Computed properties of Ta3Mo2C5 (Immm)

The starting structure is that of TaC (Fm-3m), with 2/5 of the Ta replaced by Mo in one ordered arrangement.

We optimised the atoms and lattice with plane-wave PBE, keeping the symmetry. For comparison we relaxed it with the machine-learned potential MACE-MPA-0.

Computing times, on virtual CPUs of a shared Intel Xeon (Granite Rapids) server
Method | k-points | One run
PBE | 9×9×9 | 91 s on 1 CPU
r2SCAN+SOC | 9×9×9 | 11 min on 2 CPUs
MACE-MPA-0 | n/a | under 1 s on 1 CPU
One run is the wall time to compute the 10-atom cell from scratch, at fixed geometry with those k-points, plus any analysis of its bands, orbitals and charges, which differs between methods.

A machine-learned potential finds that this structure, once disturbed, distorts and gains at least 13 meV per atom. The density of states is a broadened average over interpolated bands, and can be 20% or more from the value at the Fermi level itself. The formation energy's elemental references include diamond-cubic C. The k-mesh alone can make changes of about 3% in the density of states, so its trend here is hardly resolved.

The crystal is orthorhombic (Immm). Its primitive cell in POSCAR format:
Ta3Mo2C5
1.0
0 0 -3.1234
0 -4.437 0
-7.8676 2.2185 1.5617
C Mo Ta
5 2 3
Direct
0.7012 0.2012 0.4024
0.0994 0.5994 0.1987
0.5 0 0
0.9006 0.4006 0.8013
0.2988 0.7988 0.5976
0.1015 0.1015 0.203
0.8985 0.8985 0.797
0.6986 0.6986 0.3971
0.5 0.5 0
0.3014 0.3014 0.6029

Property | PBE | MACE-MPA-0
Formation energy (eV/atom) | −0.353 | −0.344
Volume per atom (Å³) | 10.90 | 10.97
Bulk modulus (GPa) | 326 | n/a
Density of states at E_F (states/eV per atom) | 0.46 | n/a
Shear modulus (GPa) | 194 | n/a
Highest phonon at Γ (cm⁻¹) | 672 | 605

It has no band gap in PBE, and the states at the Fermi level are mainly Mo d and Ta d.

At 0 K, PBE finds no imaginary vibration at the zone centre, though MACE-MPA-0 finds it unstable, with imaginary vibration at the zone centre (down to 91i cm⁻¹).